Relaxed structures: C4H7BrINS2

In C4H7BrINS2, every I atom was replaced by F, Cl or At. Each began in the structure of C4H7BrINS2, and the atoms and the lattice relaxed within its symmetry.

C4H7BrINS2 (Cc), relaxed in HSE06:
{"group": "Cc", "cell": {"a": 16.622, "b": 6.019, "c": 13.262, "beta": 126.17}, "sites": [["Br", "4a", 0.0699, 0.0366, 0.9061], ["C", "4a", 0.3198, 0.3621, 0.8675], ["C", "4a", 0.3415, 0.1153, 0.7387], ["C", "4a", 0.4387, 0.0773, 0.971], ["C", "4a", 0.4699, 0.2327, 0.0781], ["H", "4a", 0.0017, 0.4667, 0.4697], ["H", "4a", 0.0333, 0.1646, 0.6036], ["H", "4a", 0.2645, 0.1537, 0.6625], ["H", "4a", 0.3513, 0.0642, 0.2443], ["H", "4a", 0.3916, 0.1925, 0.7212], ["H", "4a", 0.4045, 0.0754, 0.4741], ["H", "4a", 0.4872, 0.1462, 0.1606], ["I", "4a", 0.1562, 0.2309, 0.3296], ["N", "4a", 0.3647, 0.1949, 0.856], ["S", "4a", 0.2287, 0.4873, 0.2436], ["S", "4a", 0.3641, 0.4148, 0.0202]]}

C4H7BrINS2 (Cc), relaxed in PBEsol:
{"group": "Cc", "cell": {"a": 15.802, "b": 5.785, "c": 12.46, "beta": 125.88}, "sites": [["Br", "4a", 0.0641, 0.0622, 0.916], ["C", "4a", 0.318, 0.3619, 0.8648], ["C", "4a", 0.3414, 0.1041, 0.7285], ["C", "4a", 0.4404, 0.0603, 0.9751], ["C", "4a", 0.4726, 0.2228, 0.0883], ["H", "4a", 0.0076, 0.4896, 0.4747], ["H", "4a", 0.0396, 0.1693, 0.6146], ["H", "4a", 0.2599, 0.1448, 0.6467], ["H", "4a", 0.3518, 0.0847, 0.2338], ["H", "4a", 0.3948, 0.187, 0.7103], ["H", "4a", 0.4029, 0.0996, 0.4776], ["H", "4a", 0.4907, 0.1344, 0.1775], ["I", "4a", 0.1517, 0.2164, 0.3279], ["N", "4a", 0.3646, 0.1842, 0.8529], ["S", "4a", 0.2256, 0.4772, 0.2321], ["S", "4a", 0.3617, 0.4159, 0.0265]]}

C4H7BrINS2 (Cc), relaxed in r2SCAN:
{"group": "Cc", "cell": {"a": 15.764, "b": 5.904, "c": 12.428, "beta": 124.94}, "sites": [["Br", "4a", 0.0628, 0.0648, 0.9146], ["C", "4a", 0.3183, 0.3568, 0.8665], ["C", "4a", 0.3419, 0.1032, 0.729], ["C", "4a", 0.4404, 0.0615, 0.9739], ["C", "4a", 0.472, 0.2197, 0.0871], ["H", "4a", 0.0064, 0.4838, 0.4715], ["H", "4a", 0.0378, 0.1755, 0.6126], ["H", "4a", 0.2622, 0.1416, 0.6496], ["H", "4a", 0.3528, 0.0798, 0.2356], ["H", "4a", 0.3946, 0.1836, 0.7101], ["H", "4a", 0.4043, 0.0946, 0.4771], ["H", "4a", 0.4887, 0.1325, 0.1741], ["I", "4a", 0.1525, 0.2171, 0.3288], ["N", "4a", 0.3643, 0.1834, 0.8532], ["S", "4a", 0.2271, 0.4852, 0.2357], ["S", "4a", 0.3617, 0.4082, 0.0277]]}

C4H7BrClNS2 (Cc), relaxed in PBEsol:
{"group": "Cc", "cell": {"a": 15.159, "b": 5.625, "c": 12.393, "beta": 125.29}, "sites": [["Br", "4a", 0.0723, 0.0347, 0.9082], ["C", "4a", 0.3138, 0.3724, 0.8663], ["C", "4a", 0.3411, 0.1114, 0.7303], ["C", "4a", 0.4398, 0.0629, 0.9761], ["C", "4a", 0.4723, 0.232, 0.0884], ["Cl", "4a", 0.1581, 0.2333, 0.32], ["H", "4a", 0.0097, 0.488, 0.4753], ["H", "4a", 0.0413, 0.1559, 0.6135], ["H", "4a", 0.2574, 0.153, 0.6469], ["H", "4a", 0.3519, 0.0827, 0.2346], ["H", "4a", 0.3988, 0.1985, 0.7157], ["H", "4a", 0.401, 0.1013, 0.4792], ["H", "4a", 0.491, 0.1436, 0.1784], ["N", "4a", 0.3618, 0.1897, 0.8539], ["S", "4a", 0.2205, 0.4599, 0.2333], ["S", "4a", 0.3568, 0.4293, 0.0269]]}

C4H7BrClNS2 (Cc), relaxed in r2SCAN:
{"group": "Cc", "cell": {"a": 14.979, "b": 5.717, "c": 12.305, "beta": 124.39}, "sites": [["Br", "4a", 0.0707, 0.0512, 0.9101], ["C", "4a", 0.3135, 0.369, 0.8677], ["C", "4a", 0.342, 0.1118, 0.7302], ["C", "4a", 0.4396, 0.0644, 0.9754], ["C", "4a", 0.4721, 0.2302, 0.0882], ["Cl", "4a", 0.1593, 0.2371, 0.3184], ["H", "4a", 0.0085, 0.4842, 0.4723], ["H", "4a", 0.0401, 0.1597, 0.612], ["H", "4a", 0.2596, 0.1517, 0.6482], ["H", "4a", 0.3533, 0.0769, 0.2358], ["H", "4a", 0.4004, 0.1965, 0.7166], ["H", "4a", 0.4009, 0.0952, 0.4788], ["H", "4a", 0.4897, 0.1432, 0.1767], ["N", "4a", 0.361, 0.1896, 0.8538], ["S", "4a", 0.2211, 0.4644, 0.235], ["S", "4a", 0.356, 0.4243, 0.028]]}

C4H7BrAtNS2 (Cc), relaxed in r2SCAN:
{"group": "Cc", "cell": {"a": 15.954, "b": 5.952, "c": 12.473, "beta": 124.93}, "sites": [["At", "4a", 0.1507, 0.2176, 0.3296], ["Br", "4a", 0.0597, 0.0699, 0.9149], ["C", "4a", 0.3193, 0.3526, 0.8659], ["C", "4a", 0.3424, 0.0985, 0.7297], ["C", "4a", 0.4406, 0.0611, 0.9739], ["C", "4a", 0.4718, 0.2192, 0.0863], ["H", "4a", 0.0058, 0.484, 0.4715], ["H", "4a", 0.0367, 0.1769, 0.6112], ["H", "4a", 0.2633, 0.1353, 0.6511], ["H", "4a", 0.3538, 0.0828, 0.2372], ["H", "4a", 0.3935, 0.1779, 0.7091], ["H", "4a", 0.4055, 0.0941, 0.4779], ["H", "4a", 0.4885, 0.1334, 0.1734], ["N", "4a", 0.3652, 0.1805, 0.8533], ["S", "4a", 0.2282, 0.4927, 0.2354], ["S", "4a", 0.3626, 0.4057, 0.0265]]}
